Relaxed structures: PtPd4

Films of PtPd4 with (110) faces were cut to different thicknesses. Each has the bulk's composition, and bare surfaces. Indices refer to the conventional cell of the ordered crystal (I4/m). On the cubic axes of the simpler crystal in which Pd and Pt aren't told apart, (110) is of the type {210}. The in-plane lattice was held at the bulk's, and all atoms relaxed.

PtPd4 (I4/m), relaxed in r2SCAN:
{"group": "I4/m", "cell": {"a": 6.189, "c": 3.906}, "sites": [["Pd", "8h", 0.0999, 0.7012, 0.5], ["Pt", "2a", 0, 0, 0]]}

PtPd4 (I4/m), relaxed in PBEsol:
{"group": "I4/m", "cell": {"a": 6.138, "c": 3.88}, "sites": [["Pd", "8h", 0.1, 0.7009, 0.5], ["Pt", "2a", 0, 0, 0]]}

The (110) surface of PtPd4 (I4/m), 4.3 Å film, relaxed in r2SCAN:
5
Lattice="3.9065 0 0 -1.9533 4.3761 0 0 0 16.4644" pbc="T T F"
Pd 1.953 3.569 6.625
Pd 0 1.808 7.32
Pt 1.953 0 8.232
Pd 1.953 2.568 9.145
Pd 0 0.807 9.839

The (110) surface of PtPd4 (I4/m), 4.3 Å film, relaxed in PBEsol:
5
Lattice="3.8815 0 0 -1.9407 4.3393 0 0 0 16.4644" pbc="T T F"
Pd 1.941 3.519 6.63
Pd 0 1.778 7.334
Pt 1.941 0 8.232
Pd 1.941 2.561 9.13
Pd 0 0.821 9.834

The (110) surface of PtPd4 (I4/m), 8.7 Å film, relaxed in r2SCAN:
10
Lattice="3.9065 0 0 -1.9533 4.3761 0 0 0 20.8049" pbc="T T F"
Pd 1.953 3.589 6.598
Pd 0 1.846 7.331
Pt 1.953 0.1 8.172
Pd 1.953 2.658 9.12
Pd 0 0.864 9.948
Pd 0 3.512 10.857
Pd 1.953 1.718 11.685
Pt 1.953 4.276 12.633
Pd 0 2.531 13.474
Pd 1.953 0.787 14.207

The (110) surface of PtPd4 (I4/m), 8.7 Å film, relaxed in PBEsol:
10
Lattice="3.8815 0 0 -1.9407 4.3393 0 0 0 20.8049" pbc="T T F"
Pd 1.941 3.528 6.628
Pd 0 1.804 7.363
Pt 1.941 0.078 8.189
Pd 1.941 2.624 9.13
Pd 0 0.855 9.958
Pd 0 3.484 10.847
Pd 1.941 1.715 11.675
Pt 1.941 4.262 12.616
Pd 0 2.535 13.442
Pd 1.941 0.812 14.177

The (110) surface of PtPd4 (I4/m), 13.0 Å film, relaxed in r2SCAN:
15
Lattice="3.9065 0 0 -1.9533 4.3761 0 0 0 25.1453" pbc="T T F"
Pd 1.953 3.573 6.582
Pd 0 1.827 7.318
Pt 1.953 0.086 8.157
Pd 1.953 2.661 9.103
Pd 0 0.881 9.933
Pd 0 3.527 10.839
Pd 1.953 1.76 11.694
Pt 0 0 12.573
Pd 0 2.616 13.451
Pd 1.953 0.849 14.306
Pd 1.953 3.495 15.212
Pd 0 1.716 16.042
Pt 0 4.29 16.989
Pd 1.953 2.549 17.827
Pd 0 0.803 18.564

The (110) surface of PtPd4 (I4/m), 13.0 Å film, relaxed in PBEsol:
15
Lattice="3.8815 0 0 -1.9407 4.3393 0 0 0 25.1453" pbc="T T F"
Pd 1.941 3.512 6.631
Pd 0 1.784 7.369
Pt 1.941 0.062 8.194
Pd 1.941 2.62 9.132
Pd 0 0.863 9.961
Pd 0 3.487 10.849
Pd 1.941 1.741 11.703
Pt 0 0 12.573
Pd 0 2.598 13.442
Pd 1.941 0.852 14.297
Pd 1.941 3.476 15.184
Pd 0 1.719 16.014
Pt 0 4.277 16.952
Pd 1.941 2.555 17.776
Pd 0 0.827 18.514
